Computed properties of HfNbSi2 (Pmmm)

HfNbSi2 was built from TiTaSi2 (Pmm2; itself made from TiSi by substitution) by replacing Ta by Nb, then replacing Ti by Hf.

Method
Structure relaxed by PBEsol in the program VASP. Also run on that structure: r2SCAN+rVV10 (VASP). Relaxed separately: the machine-learned potential PET-OMat-S.

Computing times, on virtual CPUs of a shared server
Method | k-points | One run
PBEsol (VASP) | 10×10×8 | 89 s on 1 CPU
r2SCAN+rVV10 (VASP) | 10×10×8 | 5.5 min on 1 CPU
PET-OMat-S | n/a | under 1 s on 1 CPU
One run is the wall time to compute the 4-atom cell from scratch, at fixed geometry with those k-points, plus any analysis of its bands, orbitals and charges, which differs between methods.

A machine-learned potential finds that this structure, once disturbed, distorts and gains at least 45 meV per atom. The density of states is a broadened average over interpolated bands, and can be 20% or more from the value at the Fermi level itself. The Fermi velocity is from interpolated bands, which at times puts it 10 to 20% too low.

Structure
The crystal is orthorhombic (Pmmm). Its primitive cell in POSCAR format:
HfNbSi2
1.0
-3.6747 0 0
0 3.8027 0
0 0 -4.627
Si Hf Nb
2 1 1
Direct
0 0.5 0.4492
0.5 0.5 0.9492
0.5 0 0.4492
0 0 0.9492

Properties
Property | PBEsol | PET-OMat-S | r2SCAN+rVV10
Formation energy (eV/atom) | −0.468 | −0.389 | n/a
Volume per atom (Å³) | 16.16 | 16.78 | n/a
Bulk modulus (GPa) | n/a | 142 | n/a
Density of states at E_F (states/eV per atom) | 0.55 | n/a | 0.50
Mean Fermi velocity (10⁵ m/s) | 5.3 | n/a | 5.8

It has no band gap in PBEsol, and the states at the Fermi level are mainly Nb d and Hf d.

Stability
At 0 K, PET-OMat-S finds it unstable, with imaginary vibration at the zone centre (down to 85i cm⁻¹).